Crystal record: GeLuScTiO6 (R3)

GeLuScTiO6 was derived from MgSc2TiO6 (R3; itself made from BiFeO3 by substitution) by replacing Mg by Ge, then replacing 50% of the Sc by Lu in an ordered pattern.

How was it computed?
LDA: plane-wave DFT (VASP), gave the structure
HSEsol: hybrid DFT (VASP), at the LDA geometry
MACE-MPA-0: machine-learned potential, relaxed for itself
r2SCAN: meta-GGA DFT (GPAW), at the LDA geometry

Computing times, on virtual CPUs of a shared server
Method | k-points | One run
LDA (VASP) | 6×6×6 | not given
r2SCAN (GPAW) | 6×6×6 | 8.2 min on 8 CPUs
HSEsol (VASP) | 3×3×3 | not given
MACE-MPA-0 | n/a | under 1 s on 1 CPU
One run is the wall time to compute the 10-atom cell from scratch, at fixed geometry with those k-points, plus any analysis of its bands, orbitals and charges, which differs between methods.

LDA (VASP): With the Lu_3 pseudopotential, Lu's bonds to O and F come out up to about 1% shorter than in all-electron runs with the same functional, and volumes up to 4% smaller.

Where are the atoms?
Trigonal, R3 (No. 146, hexagonal axes), with a = 5.237 Å, c = 15.010 Å
O 9b (0.3663, 0.3220, 0.2233), 9b (0.0103, 0.3238, 0.0380)
Ge 3a (0, 0, 0.5091)
Lu 3a (0, 0, 0.7784)
Sc 3a (0, 0, 0.2910)
Ti 3a (0, 0, 0.9839)

Lu has 6 O at 2.13 to 2.28 Å; Sc has 6 O at 2.08 to 2.12 Å; Ti has 6 O at 1.86 to 2.09 Å.

What is known of its stability?
At 0 K, LDA finds no imaginary vibration at the zone centre. Its LDA energy of mixing from GeSc2TiO6 and GeLu2TiO6 in the R3 structure is −7 meV/atom.

What does the calculation predict?
Band gap (eV): LDA gives 1.79, HSEsol gives 2.87, r2SCAN gives 2.08
Formation energy (eV/atom): LDA gives −3.275, MACE-MPA-0 gives −3.027
Volume per atom (Å³): LDA gives 11.89, MACE-MPA-0 gives 12.73
Bulk modulus (GPa): MACE-MPA-0 gives 143

In LDA the gap is indirect; the valence edge is mainly O p and Ge s; the conduction edge is mainly Ti d.